Monoclinic Sc6Bi2SbSe3 from first principles

Sc6Bi2SbSe3 was built from Sc2BiSe (R-3m) by replacing 33.3% of the Bi by Sb in an ordered pattern.

Method
The geometry is from r2SCAN (500 eV cutoff) under symmetry constraints. Values from the hybrid HSE06, PBEsol and r2SCAN+D3(BJ)+SOC follow a separate relaxation.

Computing times, on virtual CPUs of a shared AMD EPYC server
Method | k-points | One run
r2SCAN | 5×5×5 | 96 s on 1 CPU
PBEsol | 5×5×5 | 49 s on 1 CPU
r2SCAN+D3(BJ)+SOC | 5×5×5 | 73 s on 4 CPUs
HSE06 | 5×5×5 | 76 s on 8 CPUs
One run is the wall time to compute the 12-atom cell from scratch, at fixed geometry with those k-points, plus any analysis of its bands, orbitals and charges, which differs between methods.

HSE06 tends to make a metal's bands too wide and its moments too large, so a GGA is often nearer to measurement. The density of states is a broadened average over interpolated bands, and can be 20% or more from the value at the Fermi level itself.

Structure
The crystal is monoclinic (C2/m). Its primitive cell in fractional coordinates:
a, b, c = 6.963, 6.962, 7.061 Å; α, β, γ = 109.21°, 99.47°, 60°
Sc 0 0.763 0.2707
Sc 0.3274 0.0901 0.2703
Sc 0.6726 0.4175 0.2703
Sc 0.6726 0.9099 0.7297
Sc 0 0.237 0.7293
Sc 0.3274 0.5825 0.7297
Se 0.3366 0.8317 0.5
Se 0.6634 0.1683 0.5
Se 0 0.5 0.5
Sb 0 0 0
Bi 0.3328 0.3336 0
Bi 0.6672 0.6664 0

Properties
Property | r2SCAN | HSE06 | PBEsol | r2SCAN+D3(BJ)+SOC
Formation energy (eV/atom) | −1.361 | −1.325 | −1.234 | −1.392
Volume per atom (Å³) | 23.33 | 23.08 | 22.43 | 22.79
Bulk modulus (GPa) | 74 | 76 | 77 | n/a
Density of states within 0.4 eV of E_F (states/eV per atom) | 0.50 | 0.39 | 0.49 | 0.49
Shear modulus (GPa) | 45 | 46 | 44 | n/a
Debye temperature from elasticity (K) | 312 | 316 | 308 | n/a

It has no band gap in r2SCAN, and the states at the Fermi level are mainly Sc d. It has none in HSE06 either.

Stability
At 0 K, PBEsol finds no imaginary vibration at the zone centre.